Relaxed structures: MgZn3O4

Hydrostatic pressure was applied to MgZn3O4. The atoms and the lattice relaxed at each pressure.

MgZn3O4 (Cm), at 2.5 GPa, relaxed in PBEsol (VASP):
{"group": "Cm", "cell": {"a": 11.733, "b": 3.238, "c": 5.577, "beta": 118.38}, "sites": [["Mg", "2a", 0.498, 0.5, 0.667], ["O", "2a", 0.1883, 0, 0.856], ["O", "2a", 0.1916, 0.5, 0.3582], ["O", "2a", 0.4408, 0, 0.7727], ["O", "2a", 0.4415, 0.5, 0.2754], ["Zn", "2a", 0.2501, 0, 0.5856], ["Zn", "2a", 0.2507, 0.5, 0.0809], ["Zn", "2a", 0.4996, 0, 0.1649]]}

MgZn3O4 (Cm), at 5 GPa, relaxed in PBEsol (VASP):
{"group": "Cm", "cell": {"a": 11.662, "b": 3.223, "c": 5.548, "beta": 118.4}, "sites": [["Mg", "2a", 0.4977, 0.5, 0.6667], ["O", "2a", 0.1881, 0, 0.856], ["O", "2a", 0.1919, 0.5, 0.3585], ["O", "2a", 0.441, 0, 0.7727], ["O", "2a", 0.4417, 0.5, 0.2755], ["Zn", "2a", 0.25, 0, 0.5856], ["Zn", "2a", 0.2506, 0.5, 0.0806], ["Zn", "2a", 0.4997, 0, 0.165]]}

MgZn3O4 (Cm), at 7.5 GPa, relaxed in PBEsol (VASP):
{"group": "Cm", "cell": {"a": 11.595, "b": 3.209, "c": 5.521, "beta": 118.42}, "sites": [["Mg", "2a", 0.4974, 0.5, 0.6664], ["O", "2a", 0.1879, 0, 0.856], ["O", "2a", 0.1922, 0.5, 0.3588], ["O", "2a", 0.4411, 0, 0.7728], ["O", "2a", 0.4418, 0.5, 0.2756], ["Zn", "2a", 0.2499, 0, 0.5857], ["Zn", "2a", 0.2505, 0.5, 0.0803], ["Zn", "2a", 0.4997, 0, 0.1651]]}
